Relaxed structures: Cd2SnZn2Te5

The Zn and Cd atoms of Cd2SnZn2Te5 were arranged in different patterns on the sites that they share. All patterns used one cell of 20 atoms with 8 of these sites, and the atoms and the lattice relaxed.

Cd2SnZn2Te5 (Cm), relaxed in PBEsol (GPAW):
{"group": "Cm", "cell": {"a": 7.918, "b": 22.734, "c": 4.438, "beta": 124.08}, "sites": [["Cd", "4b", 0.4939, 0.2959, 0.9939], ["Sn", "2a", 0.0016, 0, 0.0017], ["Te", "2a", 0.3149, 0, 0.8149], ["Te", "4b", 0.2193, 0.3904, 0.7192], ["Te", "4b", 0.2517, 0.1944, 0.7517], ["Zn", "4b", 0.0019, 0.3961, 0.0019]]}

Cd2SnZn2Te5 (Cc), relaxed in r2SCAN (VASP):
{"group": "Cc", "cell": {"a": 8.102, "b": 23.27, "c": 7.599, "beta": 110.57}, "sites": [["Cd", "4a", 0.2401, 0.1442, 0.9888], ["Cd", "4a", 0.2413, 0.4577, 0.4989], ["Sn", "4a", 0.3009, 0.2469, 0.5634], ["Te", "4a", 0.0886, 0.1369, 0.5931], ["Te", "4a", 0.0895, 0.4442, 0.1044], ["Te", "4a", 0.1158, 0.357, 0.621], ["Te", "4a", 0.1174, 0.0448, 0.1227], ["Te", "4a", 0.2073, 0.2545, 0.1478], ["Zn", "4a", 0.2355, 0.0467, 0.4939], ["Zn", "4a", 0.2386, 0.3567, 0.991]]}

Cd2SnZn2Te5 (Cm), Cm order with 53% unlike pairs, relaxed in r2SCAN (VASP):
{"group": "Cm", "cell": {"a": 7.643, "b": 23.274, "c": 8.109, "beta": 110.98}, "sites": [["Cd", "4b", 0.0025, 0.3942, 0.9924], ["Cd", "4b", 0.0058, 0.2033, 0.9991], ["Sn", "2a", 0.0232, 0.5, 0.5236], ["Sn", "2a", 0.0793, 0, 0.0507], ["Te", "2a", 0.1051, 0, 0.4493], ["Te", "2a", 0.1638, 0.5, 0.9291], ["Te", "4b", 0.1076, 0.106, 0.8442], ["Te", "4b", 0.1131, 0.2985, 0.8408], ["Te", "4b", 0.1148, 0.3834, 0.3658], ["Te", "4b", 0.1195, 0.1983, 0.3744], ["Zn", "4b", 0.4834, 0.3934, 0.4939], ["Zn", "4b", 0.4926, 0.2083, 0.488]]}

Cd2SnZn2Te5 (P1), Cm order with 37% unlike pairs, relaxed in PBEsol (GPAW):
20
Lattice="-4.4607 -0.3603 -6.6133 -4.4077 0.3237 6.5779 -2.1818 10.8548 -2.6859" pbc="T T T"
Zn -4.43 3.978 -6.141
Te -4.422 6.197 -4.711
Te -8.862 10.556 -4.712
Te -4.428 10.574 -4.694
Te -4.4 2.15 -4.288
Cd -6.642 6.221 -3.002
Zn -6.624 2.234 -2.903
Zn -2.189 2.253 -2.885
Te -6.635 8.68 -1.551
Te -2.2 8.698 -1.534
Te -6.617 4.156 -1.067
Te -2.183 4.174 -1.049
Sn -4.471 0.425 -0.235
Cd -8.859 8.697 0.136
Cd -4.425 8.715 0.154
Zn -4.404 4.32 0.455
Te -4.395 6.539 1.885
Te -4.374 2.492 2.307
Cd -6.616 6.563 3.594
Sn -4.445 0.767 6.361
